Relaxed structures: RbInBiH

In RbInBiH, every In atom was replaced by Al or Y. Each began in the structure of RbInBiH, and the atoms and the lattice relaxed within its symmetry.

RbInBiH (R3m), relaxed in PBEsol (VASP):
{"group": "R3m", "cell": {"a": 4.676, "c": 19.807}, "sites": [["Bi", "3a", 0, 0, 0.1996], ["H", "3a", 0, 0, 0.3848], ["In", "3a", 0, 0, 0.4774], ["Rb", "3a", 0, 0, 0.9999]]}

RbInBiH (R3m), relaxed in HSE06 (VASP):
{"group": "R3m", "cell": {"a": 4.708, "c": 20.35}, "sites": [["Bi", "3a", 0, 0, 0.1975], ["H", "3a", 0, 0, 0.3875], ["In", "3a", 0, 0, 0.4776], ["Rb", "3a", 0, 0, 0.9992]]}

RbAlBiH (R3m), relaxed in PBEsol (VASP):
{"group": "R3m", "cell": {"a": 4.47, "c": 19.654}, "sites": [["Al", "3a", 0, 0, 0.5231], ["Bi", "3a", 0, 0, 0.8057], ["H", "3a", 0, 0, 0.6083], ["Rb", "3a", 0, 0, 0.0011]]}

RbYBiH (R3m), relaxed in PBEsol (VASP):
{"group": "R3m", "cell": {"a": 4.904, "c": 20.782}, "sites": [["Bi", "3a", 0, 0, 0.8013], ["H", "3a", 0, 0, 0.6153], ["Rb", "3a", 0, 0, 0.0066], ["Y", "3a", 0, 0, 0.5151]]}

RbYBiH (R3m), relaxed in HSE06 (VASP):
{"group": "R3m", "cell": {"a": 4.965, "c": 21.177}, "sites": [["Bi", "3a", 0, 0, 0.8028], ["H", "3a", 0, 0, 0.613], ["Rb", "3a", 0, 0, 0.0075], ["Y", "3a", 0, 0, 0.515]]}

RbYBiH (R3m), held on the lattice of RbInBiH, relaxed in r2SCAN (VASP):
{"group": "R3m", "cell": {"a": 4.711, "c": 20.224}, "sites": [["Bi", "3a", 0, 0, 0.795], ["H", "3a", 0, 0, 0.6202], ["Rb", "3a", 0, 0, 0.0052], ["Y", "3a", 0, 0, 0.5179]]}

RbYBiH (R3m), held on the lattice of RbInBiH, relaxed in PBEsol (VASP):
{"group": "R3m", "cell": {"a": 4.676, "c": 19.808}, "sites": [["Bi", "3a", 0, 0, 0.2063], ["H", "3a", 0, 0, 0.3775], ["Rb", "3a", 0, 0, 0.9959], ["Y", "3a", 0, 0, 0.482]]}

RbYBiH (R3m), held on the lattice of RbInBiH, relaxed in HSE06 (VASP):
{"group": "R3m", "cell": {"a": 4.708, "c": 20.341}, "sites": [["Bi", "3a", 0, 0, 0.2049], ["H", "3a", 0, 0, 0.3804], ["Rb", "3a", 0, 0, 0.9944], ["Y", "3a", 0, 0, 0.482]]}
